Relaxed structures: Li2AlBSe4

In Li2AlBSe4, every B atom was replaced by Ga or In. Each began in the structure of Li2AlBSe4, and the atoms and the lattice relaxed within its symmetry.

Li2AlBSe4 (I-4), relaxed in LDA (GPAW):
{"group": "I-4", "cell": {"a": 5.697, "c": 9.693}, "sites": [["Al", "2b", 0, 0, 0.5], ["B", "2c", 0, 0.5, 0.25], ["Li", "2a", 0, 0, 0], ["Li", "2d", 0, 0.5, 0.75], ["Se", "8g", 0.2077, 0.718, 0.3662]]}

Li2AlBSe4 (I-4), relaxed in HISS (our DFT code):
{"group": "I-4", "cell": {"a": 5.75, "c": 9.8}, "sites": [["Al", "2b", 0, 0, 0.5], ["B", "2c", 0, 0.5, 0.25], ["Li", "2a", 0, 0, 0], ["Li", "2d", 0, 0.5, 0.75], ["Se", "8g", 0.2028, 0.7189, 0.3665]]}

Li2AlGaSe4 (I-4), relaxed in r2SCAN (our DFT code):
{"group": "I-4", "cell": {"a": 5.873, "c": 10.791}, "sites": [["Al", "2b", 0, 0, 0.5], ["Ga", "2c", 0, 0.5, 0.25], ["Li", "2a", 0, 0, 0], ["Li", "2d", 0, 0.5, 0.75], ["Se", "8g", 0.2289, 0.7508, 0.3762]]}

Li2AlInSe4 (I-4), relaxed in LDA (GPAW):
{"group": "I-4", "cell": {"a": 5.822, "c": 11.093}, "sites": [["Al", "2b", 0, 0, 0.5], ["In", "2c", 0, 0.5, 0.25], ["Li", "2a", 0, 0, 0], ["Li", "2d", 0, 0.5, 0.75], ["Se", "8g", 0.2347, 0.2469, 0.6184]]}

Li2AlInSe4 (I-4), relaxed in HSE06 (our DFT code):
{"group": "I-4", "cell": {"a": 5.93, "c": 11.25}, "sites": [["Al", "2b", 0, 0, 0.5], ["In", "2c", 0, 0.5, 0.25], ["Li", "2a", 0, 0, 0], ["Li", "2d", 0, 0.5, 0.75], ["Se", "8g", 0.2339, 0.2413, 0.6183]]}
